Orthorhombic Rb2CdO2 from first principles

This crystal was built from K2ZnO2 (Ibam) by replacing K by Rb, then replacing Zn by Cd.

How was it computed?
r2SCAN: meta-GGA DFT (our DFT code), gave the structure
HSE06: hybrid DFT (our DFT code), relaxed for itself

Computing times, on virtual CPUs of a shared AMD EPYC server
Method | k-points | One run
r2SCAN (our DFT code) | 6×6×6 | 74 s on 1 CPU
r2SCAN+D3(BJ) (our DFT code) | 6×6×6 | 37 s on 1 CPU
r2SCANh (our DFT code) | 4×4×4 | 72 s on 2 CPUs
HSE06 (our DFT code) | 4×4×4 | 60 s on 2 CPUs
One run is the wall time to compute the 10-atom cell from scratch, at fixed geometry with those k-points, plus any analysis of its bands, orbitals and charges, which differs between methods. Semilocal runs correct the energies, forces and stresses of r2SCANh (our DFT code) and HSE06 (our DFT code) for a coarse k-mesh, and a single run's time leaves them out.

A machine-learned potential finds that this structure, once disturbed, distorts and gains at least 10 meV per atom. The HSE06 k-mesh is coarse, which can put its gap about 0.05 eV off.

Where are the atoms?
The crystal is orthorhombic (Ibam). Its primitive cell in JSON:
{"lattice_angstrom": [[-3.2409, 5.4384, 3.0192], [3.2409, -5.4384, 3.0192], [3.2409, 5.4384, -3.0192]], "species": ["O", "O", "O", "O", "Rb", "Rb", "Rb", "Rb", "Cd", "Cd"], "fractional": [[0.5959, 0.6961, 0.292], [0.4041, 0.3039, 0.708], [0.9041, 0.1961, 0.1002], [0.0959, 0.8039, 0.8998], [0.8465, 0.6235, 0.4701], [0.1535, 0.3765, 0.5299], [0.6535, 0.1235, 0.777], [0.3465, 0.8765, 0.223], [0.75, 0.75, 0.0], [0.25, 0.25, 0.0]]}

What does the calculation predict?
Method | Band gap (eV) | Formation energy (eV/atom) | Volume per atom (Å³) | Harmonic-mean electron mass (m_e)
r2SCAN | 1.81 | −1.233 | 21.29 | 0.361
HSE06 | 2.61 | −1.041 | 21.51 | 0.359

In r2SCAN the gap is direct; the valence edge is mainly O p. BEEF-vdW in the program VASP disagrees on the volume per atom, giving 23.04 Å³.

What has been measured?
A sample of this composition has been made, with a cell that fits Pbcn (Baier et al., 1987).

What is known of its stability?
At 0 K, r2SCAN finds a vibration that is very soft or unstable.